Computed properties of AgZn2GaO4 (Ama2)

This crystal was derived from AgZn2GaO4 (I-42m) by rearranging the Zn and Ga atoms into a pattern of space group Ama2.

The geometry is from r2SCAN (VASP, 520 eV cutoff) under symmetry constraints. Single-point runs followed with the hybrid HSE06 (VASP). Values from PBEsol (VASP) and the machine-learned potential SevenNet-0 follow a separate relaxation.

Computing times, on virtual CPUs of a shared AMD EPYC server
Method | k-points | One run
r2SCAN (VASP) | 6×6×5 | 4.5 min on 16 CPUs
PBEsol (VASP) | 6×6×5 | 2.7 min on 6 CPUs
r2SCAN+rVV10 (VASP) | 6×6×5 | 12 min on 8 CPUs
HSE06 (VASP) | 4×4×3 | 59 min on 16 CPUs
SevenNet-0 | n/a | under 1 s on 1 CPU
One run is the wall time to compute the 16-atom cell from scratch, at fixed geometry with those k-points, plus any analysis of its bands, orbitals and charges, which differs between methods.

Optical values are for the mean permittivity over polarisations, from direct transitions, broadened by 0.1 eV or more, and lack excitons, local fields and phonons. They have a k-mesh of their own (8×8×8), which can leave them a few per cent off. For HSE06 they come from the transitions of r2SCAN, all moved by the difference between the direct gaps, which can jump by a few tenths of an eV where that gap changes its k-point or its bands. In tests on transparent crystals, the index at 589 nm was typically 11% too high in PBEsol and 6% too high in r2SCAN, and 3 or 4% off with the hybrid HSE06. In tests on known crystals, the index and extinction at 193 nm were typically 0.1 off, and at times 0.6. A method whose gap is too narrow can find absorption in a crystal that is really transparent at that wavelength.

Property | r2SCAN | HSE06 | PBEsol | SevenNet-0
Band gap (eV) | 0.27 | 1.40 | 0.00 | n/a
Formation energy (eV/atom) | −1.426 | n/a | −1.279 | −1.262
Volume per atom (Å³) | 12.72 | n/a | 12.62 | 13.28
Reflectance at 589 nm (%) | 12.6 | 13.5 | 14.3 | n/a
Refractive index at 589 nm | 2.03 | 2.10 | 2.08 | n/a
Extinction coefficient at 193 nm | 0.59 | 0.45 | 0.72 | n/a

The r2SCAN gap is so narrow that the bands may be crossed or inverted.

At 0 K, SevenNet-0 finds no imaginary vibration at the zone centre. In r2SCAN another ordering, of space group Fmm2, lies 46 meV/atom lower.

{"space_group": "Ama2 (No. 40)", "abc_angstrom": [6.503, 6.56, 9.544], "angles": [90, 90, 90], "sites": [["O", "4b", 0.25, 0.472, 0.1113], ["O", "4b", 0.25, 0.0345, 0.1009], ["O", "8c", 0.031, 0.2616, 0.3946], ["Zn", "4a", 0, 0, 0.5026], ["Ga", "4a", 0, 0, 0.997], ["Zn", "4b", 0.25, 0.2621, 0.2506], ["Ag", "4b", 0.75, 0.2446, 0.2484]]}

Zn has 4 O at 1.91 to 2.07 Å; Ga has 4 O at 1.85 to 1.92 Å; Ag has 4 O at 2.27 to 2.31 Å.